Relaxed structures: Nb3Mo3AgAl

A uniaxial stress strained Nb3Mo3AgAl along [010]. Positive strain is tensile. The atoms and the rest of the lattice relaxed, so that the only stress is the imposed one.

Nb3Mo3AgAl (Pmm2), relaxed in PBEsol (GPAW):
{"group": "Pmm2", "cell": {"a": 5.053, "b": 5.071, "c": 5.034}, "sites": [["Ag", "1d", 0.5, 0.5, 0.5014], ["Al", "1a", 0, 0, 0.0005], ["Mo", "1b", 0, 0.5, 0.2423], ["Mo", "2e", 0.2424, 0, 0.4966], ["Nb", "1b", 0, 0.5, 0.7501], ["Nb", "2h", 0.5, 0.2451, 0.0062]]}

Nb3Mo3AgAl (Pmm2), -1.2% uniaxial strain along [010], relaxed in r2SCAN (VASP):
{"group": "Pmm2", "cell": {"a": 5.05, "b": 5.109, "c": 5.089}, "sites": [["Ag", "1d", 0.5, 0.5, 0.498], ["Al", "1a", 0, 0, 0.9994], ["Mo", "1c", 0.5, 0, 0.7575], ["Mo", "2g", 0, 0.2382, 0.5041], ["Nb", "1c", 0.5, 0, 0.2504], ["Nb", "2f", 0.2446, 0.5, 0.9932]]}

Nb3Mo3AgAl (Pmm2), -1.2% uniaxial strain along [010], relaxed in PBEsol (GPAW):
{"group": "Pmm2", "cell": {"a": 5.01, "b": 5.066, "c": 5.052}, "sites": [["Ag", "1d", 0.5, 0.5, 0.4985], ["Al", "1a", 0, 0, 0.9992], ["Mo", "1c", 0.5, 0, 0.7568], ["Mo", "2g", 0, 0.2414, 0.5034], ["Nb", "1c", 0.5, 0, 0.251], ["Nb", "2f", 0.2454, 0.5, 0.9939]]}

Nb3Mo3AgAl (Pmm2), +1.2% uniaxial strain along [010], relaxed in r2SCAN (VASP):
{"group": "Pmm2", "cell": {"a": 5.082, "b": 5.173, "c": 5.055}, "sites": [["Ag", "1d", 0.5, 0.5, 0.5023], ["Al", "1a", 0, 0, 0.9998], ["Mo", "1b", 0, 0.5, 0.2399], ["Mo", "2e", 0.24, 0, 0.4958], ["Nb", "1b", 0, 0.5, 0.7516], ["Nb", "2h", 0.5, 0.2439, 0.0073]]}

Nb3Mo3AgAl (Pmm2), +1.2% uniaxial strain along [010], relaxed in PBEsol (GPAW):
{"group": "Pmm2", "cell": {"a": 5.04, "b": 5.132, "c": 5.018}, "sites": [["Ag", "1d", 0.5, 0.5, 0.5014], ["Al", "1a", 0, 0, 0.0002], ["Mo", "1b", 0, 0.5, 0.2413], ["Mo", "2e", 0.2431, 0, 0.4966], ["Nb", "1b", 0, 0.5, 0.7511], ["Nb", "2h", 0.5, 0.2448, 0.0064]]}

Nb3Mo3AgAl (Pmm2), +2.4% uniaxial strain along [010], relaxed in r2SCAN (VASP):
{"group": "Pmm2", "cell": {"a": 5.067, "b": 5.234, "c": 5.041}, "sites": [["Ag", "1d", 0.5, 0.5, 0.5024], ["Al", "1a", 0, 0, 0.9995], ["Mo", "1b", 0, 0.5, 0.2386], ["Mo", "2e", 0.2408, 0, 0.4958], ["Nb", "1b", 0, 0.5, 0.7526], ["Nb", "2h", 0.5, 0.2437, 0.0077]]}

Nb3Mo3AgAl (Pmm2), +2.4% uniaxial strain along [010], relaxed in PBEsol (GPAW):
{"group": "Pmm2", "cell": {"a": 5.029, "b": 5.193, "c": 5.001}, "sites": [["Ag", "1d", 0.5, 0.5, 0.5016], ["Al", "1a", 0, 0, 0.9998], ["Mo", "1b", 0, 0.5, 0.2402], ["Mo", "2e", 0.2439, 0, 0.4965], ["Nb", "1b", 0, 0.5, 0.7519], ["Nb", "2h", 0.5, 0.2446, 0.0067]]}

Nb3Mo3AgAl (Pmm2), +2.4% uniaxial strain along [010], other dimensions held, relaxed in r2SCAN (VASP):
{"group": "Pmm2", "cell": {"a": 5.095, "b": 5.234, "c": 5.072}, "sites": [["Ag", "1d", 0.5, 0.5, 0.5026], ["Al", "1a", 0, 0, 0.9995], ["Mo", "1b", 0, 0.5, 0.2386], ["Mo", "2e", 0.2392, 0, 0.4954], ["Nb", "1b", 0, 0.5, 0.7525], ["Nb", "2h", 0.5, 0.2437, 0.008]]}

Nb3Mo3AgAl (Pmm2), +2.4% uniaxial strain along [010], other dimensions held, relaxed in PBEsol (GPAW):
{"group": "Pmm2", "cell": {"a": 5.053, "b": 5.193, "c": 5.034}, "sites": [["Ag", "1d", 0.5, 0.5, 0.5017], ["Al", "1a", 0, 0, 0.9999], ["Mo", "1b", 0, 0.5, 0.2401], ["Mo", "2e", 0.2431, 0, 0.4963], ["Nb", "1b", 0, 0.5, 0.7517], ["Nb", "2h", 0.5, 0.2447, 0.007]]}
